Orthorhombic Pb3Mg2Se2Te3 from first principles

Pb3Mg2Se2Te3 was built from Pb3Hg2Se2Te3 (Immm; itself made from PbTe by substitution) by replacing Hg by Mg.

VASP relaxed the cell in r2SCAN, with PBE PAW potentials (Mg, Se, Te, Pb_d), a 450 eV cutoff, Gaussian smearing of 0.1 eV. That geometry also served for the hybrid HSE06 (VASP). A copy was also relaxed with PBEsol (VASP).

Computing times, on virtual CPUs of a shared AMD EPYC server
Method | k-points | One run
r2SCAN (VASP) | 7×7×7 | 3.5 min on 12 CPUs
PBEsol (VASP) | 7×7×7 | 2.9 min on 4 CPUs
HSE06 (VASP) | 4×4×4 | 27 min on 16 CPUs
One run is the wall time to compute the 10-atom cell from scratch, at fixed geometry with those k-points, plus any analysis of its bands, orbitals and charges, which differs between methods.

A machine-learned potential finds that this structure, once disturbed, distorts and gains at least 19 meV per atom. Spin-orbit coupling is left out of the properties listed below, though the crystal holds Pb and Te.

data_Pb3Mg2Se2Te3
_symmetry_space_group_name_H-M 'Immm'
_symmetry_Int_Tables_number 71
_cell_length_a 4.233
_cell_length_b 6.354
_cell_length_c 21.936
_cell_angle_alpha 90
_cell_angle_beta 90
_cell_angle_gamma 90
loop_
_atom_site_label
_atom_site_fract_x
_atom_site_fract_y
_atom_site_fract_z
Se1 0 0 0.2871
Te1 0 0 0.1139
Te2 0 0 0.5
Mg1 0.5 0 0.211
Pb1 0 0.5 0.1105
Pb2 0.5 0 0

Mg has 4 Se at 2.70 to 3.18 and 2 Te at 3.00 Å.

Property | Method and value
Band gap (eV) | r2SCAN gives 1.27, HSE06 gives 1.42, PBEsol gives 0.87
Formation energy (eV/atom) | r2SCAN gives −0.768, PBEsol gives −0.622
Volume per atom (Å³) | r2SCAN gives 29.50, PBEsol gives 28.58
Harmonic-mean electron mass (m_e) | r2SCAN gives 0.293, PBEsol gives 0.270
Harmonic-mean hole mass (m_e) | r2SCAN gives 0.33, PBEsol gives 0.29

In r2SCAN the gap is indirect; the valence edge is mainly Te p and Pb s; the conduction edge is mainly Pb p and Mg s.

At 0 K, the machine-learned potential MACE-MPA-0 finds it unstable, with imaginary vibration at the zone centre (down to 143i cm⁻¹).